Crystal record: Ti4MoCo3 (P4/mmm)

The starting structure is a calculated one from the Alexandria database (agm005917570).

Structure relaxed by PBEsol in the program VASP. Relaxed separately: the machine-learned potential PET-OMat-S.

Computing times, on virtual CPUs of a shared Intel Xeon server
Method | k-points | One run
PBEsol (VASP) | 13×13×3 | not given
r2SCAN (VASP) | 13×13×3 | not given
MS-B86bl (VASP) | 13×13×3 | not given
PET-OMat-S | n/a | under 1 s on 1 CPU
PBEsol+DMFT (w2dynamics) | 14×14×4 | 14 min on 16 CPUs
One run is the wall time to compute the 8-atom cell from scratch, at fixed geometry with those k-points, plus any analysis of its bands, orbitals and charges, which differs between methods. DMFT's k-points and times are for primitive cells, which can have fewer atoms, and one run covers its bands and all the iterations of its loop.

The properties listed below are for a state with no moment on Co. The density of states is a broadened average over interpolated bands, and can be 20% or more from the value at the Fermi level itself.

The crystal is tetragonal (P4/mmm). Its primitive cell in fractional coordinates:
a, b, c = 3.014, 3.014, 11.697 Å; α, β, γ = 90°, 90°, 90°
Ti 0 0 0.1324
Ti 0 0 0.8676
Ti 0 0 0.3782
Ti 0 0 0.6218
Co 0.5 0.5 0.5
Co 0.5 0.5 0.2631
Co 0.5 0.5 0.7369
Mo 0.5 0.5 0

Formation energy (eV/atom): PBEsol gives −0.340, PET-OMat-S gives −0.324
Volume per atom (Å³): PBEsol gives 13.28, PET-OMat-S gives 13.86
Bulk modulus (GPa): PET-OMat-S gives 161
Density of states within 0.4 eV of E_F (states/eV per atom): PBEsol gives 1.01

It has no band gap in PBEsol, and the states at the Fermi level are mainly Co d and Ti d. Dynamical mean-field theory (PBEsol+DMFT in w2dynamics; U = 7.3 eV and J = 0.88 eV on Co d; U = 3.2 eV and J = 0.53 eV on Mo d; U = 3.7 eV and J = 0.57 eV on Ti d) describes the paramagnet at 600 K. Such results depend on U and J. The paramagnet is a Fermi liquid. It has a mass enhancement of 1.4 and no large unscreened d moment.

At 0 K, PET-OMat-S finds no imaginary vibration in a supercell of 32 atoms.